Relaxed structures: In2GaN3

The amount of C in In2GaN3 was varied, by putting it in place of one N atom (next to 1 Ga and 3 In) in cells of 36 and 12 atoms. In each cell the atoms and the lattice relaxed.

C substituting for N (next to 1 Ga and 3 In) in In2GaN3 (P63mc), 5.56% C, relaxed in PBEsol (VASP):
{"group": "P31m", "cell": {"a": 5.915, "c": 16.837}, "sites": [["C", "1a", 0, 0, 0.4497], ["Ga", "1a", 0, 0, 0.3342], ["Ga", "2b", "1/3", "2/3", 0.3344], ["Ga", "3c", 0, 0.3325, 0.8359], ["In", "1a", 0, 0, 0.6715], ["In", "1a", 0, 0, 0.997], ["In", "2b", "1/3", "2/3", 0.6738], ["In", "2b", "1/3", "2/3", 0.9958], ["In", "3c", 0, 0.3324, 0.4982], ["In", "3c", 0, 0.3345, 0.1707], ["N", "1a", 0, 0, 0.1245], ["N", "1a", 0, 0, 0.8011], ["N", "2b", "1/3", "2/3", 0.1232], ["N", "2b", "1/3", "2/3", 0.4504], ["N", "2b", "1/3", "2/3", 0.8026], ["N", "3c", 0, 0.3325, 0.9501], ["N", "3c", 0, 0.3361, 0.626], ["N", "3c", 0, 0.3369, 0.2997]]}

C substituting for N (next to 1 Ga and 3 In) in In2GaN3 (P63mc), 16.7% C, spin-polarized, relaxed in PBEsol (VASP):
12
Lattice="3.4048 0 0 -1.7024 2.9486 0 0 0 17.0588" pbc="T T T"
N 0 1.966 2.072
In 1.702 0.983 2.88
N 1.702 0.983 5.042
Ga 0 1.966 5.651
C 0 1.966 7.64
In 1.702 0.983 8.587
N 1.702 0.983 10.729
In 0 1.966 11.536
N 0 1.966 13.705
Ga 1.702 0.983 14.282
N 1.702 0.983 16.202
In 0 1.966 16.992
